Relaxed structures: LaCu7O12

In LaCu7O12, every Cu atom was replaced by Ag or Au. Each began in the structure of LaCu7O12, and the atoms and the lattice relaxed within its symmetry.

LaCu7O12 (Im-3), relaxed in PBEsol (VASP):
{"group": "Im-3", "cell": {"a": 7.281}, "sites": [["Cu", "6b", 0, 0, 0.5], ["Cu", "8c", 0.25, 0.25, 0.25], ["La", "2a", 0, 0, 0], ["O", "24g", 0, 0.3118, 0.173]]}

LaAg7O12 (Im-3), relaxed in PBEsol (VASP):
{"group": "Im-3", "cell": {"a": 7.82}, "sites": [["Ag", "6b", 0, 0, 0.5], ["Ag", "8c", 0.25, 0.25, 0.25], ["La", "2a", 0, 0, 0], ["O", "24g", 0, 0.3022, 0.1672]]}

LaAu7O12 (Im-3), unstable to distortion according to a learned potential, relaxed in PBEsol (VASP):
{"group": "Im-3", "cell": {"a": 7.929}, "sites": [["Au", "6b", 0, 0, 0.5], ["Au", "8c", 0.25, 0.25, 0.25], ["La", "2a", 0, 0, 0], ["O", "24g", 0, 0.3033, 0.1632]]}

LaAu7O12 (Im-3), held on the lattice of LaCu7O12, relaxed in r2SCAN (VASP):
{"group": "Im-3", "cell": {"a": 7.299}, "sites": [["Au", "6b", 0, 0, 0.5], ["Au", "8c", 0.25, 0.25, 0.25], ["La", "2a", 0, 0, 0], ["O", "24g", 0, 0.2998, 0.1688]]}

LaAu7O12 (Im-3), held on the lattice of LaCu7O12, relaxed in PBEsol (VASP):
{"group": "Im-3", "cell": {"a": 7.282}, "sites": [["Au", "6b", 0, 0, 0.5], ["Au", "8c", 0.25, 0.25, 0.25], ["La", "2a", 0, 0, 0], ["O", "24g", 0, 0.2991, 0.1681]]}
